Crystal record: Hg4Br3Cl3I2 (Fmm2)

Hg4Br3Cl3I2 was derived from Hg2Br3I (Pmm2) by replacing 50% of the Br by Cl in an ordered pattern.

Method
Structure relaxed by r2SCAN+D3(BJ) in our DFT code. Also run on that structure: G0W0@r2SCAN (VASP).

Computing times, on virtual CPUs of a shared AMD EPYC server
Method | k-points | One run
r2SCAN+D3(BJ) (our DFT code) | 4×4×4 | 2 min on 1 CPU
r2SCAN+D3(BJ) (VASP) | 4×4×4 | not given
r2SCAN+D4 (VASP) | 4×4×4 | not given
HLE17 (VASP) | 4×4×4 | not given
HISS (our DFT code) | 3×3×3 | 81 s on 2 CPUs
HSE06+D3(BJ) (our DFT code) | 3×3×3 | 1.9 min on 2 CPUs
G0W0@r2SCAN (VASP) | 2×2×2 | not given
evGW0@r2SCAN (VASP) | 2×2×2 | not given
One run is the wall time to compute the 12-atom cell from scratch, at fixed geometry with those k-points, plus any analysis of its bands, orbitals and charges, which differs between methods. Semilocal runs correct the energies, forces and stresses of HSE06+D3(BJ) (our DFT code) for a coarse k-mesh, and a single run's time leaves them out.

The G0W0@r2SCAN gap is rough, as its basis and k-mesh aren't fully converged. Spin-orbit coupling is left out of the properties listed below, though the crystal holds Hg and I. The formation energy's elemental references include the Br2 molecule and the I2 molecule.

Structure
The crystal is orthorhombic (Fmm2). Its primitive cell in fractional coordinates:
a, b, c = 6.059, 6.059, 11.54 Å; α, β, γ = 104.87°, 104.87°, 91.28°
Br 0.4198 0.9198 0.3397
Br 0.9198 0.4198 0.3397
Br 0.5637 0.5637 0.6273
Cl 0.8255 0.8255 0.1511
Cl 0.3254 0.3254 0.1507
Cl 0.0575 0.0575 0.615
I 0.677 0.177 0.854
I 0.177 0.677 0.854
Hg 0.0086 0.0086 0.0172
Hg 0.5087 0.5087 0.0172
Hg 0.2409 0.7444 0.4853
Hg 0.7444 0.2409 0.4853

Properties
Property | r2SCAN+D3(BJ) | G0W0@r2SCAN
Band gap (eV) | 1.33 | 2.54
Formation energy (eV/atom) | −0.690 | n/a
Volume per atom (Å³) | 32.83 | n/a
Harmonic-mean electron mass (m_e) | 0.257 | n/a

In r2SCAN+D3(BJ) the gap is direct in this ordered cell; the valence edge is mainly I p. The self-consistent evGW0@r2SCAN in the program VASP gives a band gap of 2.66 eV. The machine-learned potential PET-OMAD-S+D3(BJ) disagrees on the volume per atom, giving 30.07 Å³. HLE17 in the program VASP disagrees on the harmonic-mean electron mass, giving 0.358 m_e.

Stability
At 0 K, r2SCAN+D3(BJ) finds a vibration that is very soft or unstable.